Relaxed structures: SrHfCu4Al2

In SrHfCu4Al2, one Cu atom in 16 (7-fold site) was replaced by Co, Zn or Au. All runs used one cell of 32 atoms, in which the atoms and the lattice relaxed.

SrHfCu4Al2 (P-6m2), relaxed in PBEsol:
{"group": "P-6m2", "cell": {"a": 4.241, "c": 8.884}, "sites": [["Al", "2i", "2/3", "1/3", 0.3038], ["Cu", "2g", 0, 0, 0.3516], ["Cu", "2h", "1/3", "2/3", 0.2134], ["Hf", "1d", "1/3", "2/3", 0.5], ["Sr", "1a", 0, 0, 0]]}

SrHfCu4Al2 (P-6m2), relaxed in HSE06:
{"group": "P-6m2", "cell": {"a": 4.31, "c": 9.01}, "sites": [["Al", "2i", "2/3", "1/3", 0.3158], ["Cu", "2g", 0, 0, 0.3496], ["Cu", "2h", "1/3", "2/3", 0.2136], ["Hf", "1d", "1/3", "2/3", 0.5], ["Sr", "1a", 0, 0, 0]]}

Co substituting for Cu (7-fold site) in SrHfCu4Al2 (P-6m2), 1 in 16, relaxed in r2SCAN:
{"group": "P3m1", "cell": {"a": 8.485, "c": 9.06}, "sites": [["Al", "1c", "2/3", "1/3", 0.3071], ["Al", "1c", "2/3", "1/3", 0.6956], ["Al", "3d", 0.1638, 0.3276, 0.2934], ["Al", "3d", 0.1667, 0.3333, 0.6992], ["Co", "1a", 0, 0, 0.2375], ["Cu", "1a", 0, 0, 0.7775], ["Cu", "1b", "1/3", "2/3", 0.3454], ["Cu", "1b", "1/3", "2/3", 0.6466], ["Cu", "3d", 0.3343, 0.1671, 0.6478], ["Cu", "3d", 0.3361, 0.168, 0.3533], ["Cu", "3d", 0.5005, 0.0011, 0.2176], ["Cu", "3d", 0.5011, 0.0022, 0.7837], ["Hf", "1a", 0, 0, 0.4948], ["Hf", "3d", 0.0051, 0.5026, 0.5007], ["Sr", "1b", "1/3", "2/3", 0.9975], ["Sr", "3d", 0.3266, 0.1633, 0.0036]]}

Co substituting for Cu (7-fold site) in SrHfCu4Al2 (P-6m2), 1 in 16, relaxed in PBEsol:
{"group": "P3m1", "cell": {"a": 8.453, "c": 8.929}, "sites": [["Al", "1c", "2/3", "1/3", 0.3028], ["Al", "1c", "2/3", "1/3", 0.6997], ["Al", "3d", 0.164, 0.328, 0.2923], ["Al", "3d", 0.1668, 0.3336, 0.7003], ["Co", "1a", 0, 0, 0.2339], ["Cu", "1a", 0, 0, 0.7805], ["Cu", "1b", "1/3", "2/3", 0.3466], ["Cu", "1b", "1/3", "2/3", 0.6455], ["Cu", "3d", 0.3343, 0.1672, 0.6476], ["Cu", "3d", 0.336, 0.168, 0.3535], ["Cu", "3d", 0.5005, 0.001, 0.2144], ["Cu", "3d", 0.501, 0.002, 0.787], ["Hf", "1a", 0, 0, 0.4953], ["Hf", "3d", 0.0036, 0.5018, 0.5007], ["Sr", "1b", "1/3", "2/3", 0.9976], ["Sr", "3d", 0.3253, 0.1626, 0.0036]]}

Co substituting for Cu (7-fold site) in SrHfCu4Al2 (P-6m2), 1 in 16, relaxed in HSE06:
{"group": "P3m1", "cell": {"a": 8.587, "c": 9.032}, "sites": [["Al", "1c", "2/3", "1/3", 0.3181], ["Al", "1c", "2/3", "1/3", 0.6817], ["Al", "3d", 0.1623, 0.3247, 0.2975], ["Al", "3d", 0.1668, 0.3336, 0.6908], ["Co", "1a", 0, 0, 0.2368], ["Cu", "1a", 0, 0, 0.7793], ["Cu", "1b", "1/3", "2/3", 0.341], ["Cu", "1b", "1/3", "2/3", 0.6461], ["Cu", "3d", 0.3341, 0.167, 0.651], ["Cu", "3d", 0.3357, 0.1678, 0.3543], ["Cu", "3d", 0.5008, 0.0016, 0.2149], ["Cu", "3d", 0.5024, 0.0047, 0.7869], ["Hf", "1a", 0, 0, 0.4935], ["Hf", "3d", 0.0077, 0.5039, 0.5006], ["Sr", "1b", "1/3", "2/3", 0.9958], ["Sr", "3d", 0.3237, 0.1619, 0.0066]]}

Zn substituting for Cu (7-fold site) in SrHfCu4Al2 (P-6m2), 1 in 16, relaxed in r2SCAN:
{"group": "P3m1", "cell": {"a": 8.539, "c": 9.001}, "sites": [["Al", "1c", "2/3", "1/3", 0.3076], ["Al", "1c", "2/3", "1/3", 0.6925], ["Al", "3d", 0.167, 0.334, 0.6911], ["Al", "3d", 0.1682, 0.3364, 0.3126], ["Cu", "1a", 0, 0, 0.7861], ["Cu", "1b", "1/3", "2/3", 0.3554], ["Cu", "1b", "1/3", "2/3", 0.6497], ["Cu", "3d", 0.0017, 0.5008, 0.7837], ["Cu", "3d", 0.3325, 0.1662, 0.351], ["Cu", "3d", 0.3328, 0.1664, 0.6489], ["Cu", "3d", 0.5, 0.0001, 0.2169], ["Hf", "1a", 0, 0, 0.5021], ["Hf", "3d", 0.5011, 0.0022, 0.5008], ["Sr", "1b", "1/3", "2/3", 0.0017], ["Sr", "3d", 0.3397, 0.1698, 0.9967], ["Zn", "1a", 0, 0, 0.1996]]}

Zn substituting for Cu (7-fold site) in SrHfCu4Al2 (P-6m2), 1 in 16, relaxed in PBEsol:
{"group": "P3m1", "cell": {"a": 8.501, "c": 8.876}, "sites": [["Al", "1c", "2/3", "1/3", 0.3051], ["Al", "1c", "2/3", "1/3", 0.6948], ["Al", "3d", 0.1668, 0.3335, 0.695], ["Al", "3d", 0.1682, 0.3365, 0.309], ["Cu", "1a", 0, 0, 0.7903], ["Cu", "1b", "1/3", "2/3", 0.3557], ["Cu", "1b", "1/3", "2/3", 0.6499], ["Cu", "3d", 0.0017, 0.5008, 0.7866], ["Cu", "3d", 0.3326, 0.1663, 0.3514], ["Cu", "3d", 0.3328, 0.1664, 0.6483], ["Cu", "3d", 0.5001, 0.0001, 0.2139], ["Hf", "1a", 0, 0, 0.5017], ["Hf", "3d", 0.5008, 0.0015, 0.5007], ["Sr", "1b", "1/3", "2/3", 0.0018], ["Sr", "3d", 0.3406, 0.1703, 0.9968], ["Zn", "1a", 0, 0, 0.1957]]}

Zn substituting for Cu (7-fold site) in SrHfCu4Al2 (P-6m2), 1 in 16, relaxed in HSE06:
{"group": "P3m1", "cell": {"a": 8.64, "c": 9.005}, "sites": [["Al", "1c", "2/3", "1/3", 0.3158], ["Al", "1c", "2/3", "1/3", 0.6846], ["Al", "3d", 0.1669, 0.3339, 0.6835], ["Al", "3d", 0.168, 0.3361, 0.3208], ["Cu", "1a", 0, 0, 0.7907], ["Cu", "1b", "1/3", "2/3", 0.3539], ["Cu", "1b", "1/3", "2/3", 0.6502], ["Cu", "3d", 0, 0.5, 0.2141], ["Cu", "3d", 0.002, 0.501, 0.7865], ["Cu", "3d", 0.3326, 0.1663, 0.3498], ["Cu", "3d", 0.3329, 0.1664, 0.6497], ["Hf", "1a", 0, 0, 0.5023], ["Hf", "3d", 0.5011, 0.0022, 0.5008], ["Sr", "1b", "1/3", "2/3", 0.0016], ["Sr", "3d", 0.3403, 0.1702, 0.9964], ["Zn", "1a", 0, 0, 0.1963]]}

Au substituting for Cu (7-fold site) in SrHfCu4Al2 (P-6m2), 1 in 16, relaxed in r2SCAN:
{"group": "P3m1", "cell": {"a": 8.546, "c": 9.029}, "sites": [["Al", "1c", "2/3", "1/3", 0.3071], ["Al", "1c", "2/3", "1/3", 0.6908], ["Al", "3d", 0.1665, 0.3331, 0.6927], ["Al", "3d", 0.1677, 0.3354, 0.3095], ["Au", "1a", 0, 0, 0.1961], ["Cu", "1a", 0, 0, 0.7865], ["Cu", "1b", "1/3", "2/3", 0.3507], ["Cu", "1b", "1/3", "2/3", 0.6481], ["Cu", "3d", 0.001, 0.5005, 0.7828], ["Cu", "3d", 0.3331, 0.1665, 0.6491], ["Cu", "3d", 0.3368, 0.1684, 0.3555], ["Cu", "3d", 0.5004, 0.0007, 0.2181], ["Hf", "1a", 0, 0, 0.5028], ["Hf", "3d", 0.0007, 0.5003, 0.5005], ["Sr", "1b", "1/3", "2/3", 0.0003], ["Sr", "3d", 0.3395, 0.1698, 0.9977]]}

Au substituting for Cu (7-fold site) in SrHfCu4Al2 (P-6m2), 1 in 16, relaxed in PBEsol:
{"group": "P3m1", "cell": {"a": 8.508, "c": 8.91}, "sites": [["Al", "1c", "2/3", "1/3", 0.3044], ["Al", "1c", "2/3", "1/3", 0.6933], ["Al", "3d", 0.1664, 0.3329, 0.6961], ["Al", "3d", 0.1677, 0.3355, 0.3062], ["Au", "1a", 0, 0, 0.1939], ["Cu", "1a", 0, 0, 0.7909], ["Cu", "1b", "1/3", "2/3", 0.3515], ["Cu", "1b", "1/3", "2/3", 0.6479], ["Cu", "3d", 0.0011, 0.5006, 0.7855], ["Cu", "3d", 0.333, 0.1665, 0.6485], ["Cu", "3d", 0.3364, 0.1682, 0.3554], ["Cu", "3d", 0.5003, 0.0007, 0.2152], ["Hf", "1a", 0, 0, 0.5032], ["Hf", "3d", 0.0008, 0.5004, 0.5004], ["Sr", "1b", "1/3", "2/3", 0.0004], ["Sr", "3d", 0.3406, 0.1703, 0.9976]]}

Au substituting for Cu (7-fold site) in SrHfCu4Al2 (P-6m2), 1 in 16, relaxed in HSE06:
{"group": "P3m1", "cell": {"a": 8.646, "c": 9.026}, "sites": [["Al", "1c", "2/3", "1/3", 0.3163], ["Al", "1c", "2/3", "1/3", 0.6823], ["Al", "3d", 0.1665, 0.3331, 0.6839], ["Al", "3d", 0.1673, 0.3346, 0.3174], ["Au", "1a", 0, 0, 0.1967], ["Cu", "1a", 0, 0, 0.7908], ["Cu", "1b", "1/3", "2/3", 0.3492], ["Cu", "1b", "1/3", "2/3", 0.6503], ["Cu", "3d", 0.001, 0.5005, 0.7855], ["Cu", "3d", 0.3331, 0.1666, 0.6505], ["Cu", "3d", 0.3364, 0.1682, 0.3528], ["Cu", "3d", 0.5004, 0.0007, 0.215], ["Hf", "1a", 0, 0, 0.5036], ["Hf", "3d", 0.0008, 0.5004, 0.5002], ["Sr", "1b", "1/3", "2/3", 0.0005], ["Sr", "3d", 0.3383, 0.1692, 0.9981]]}
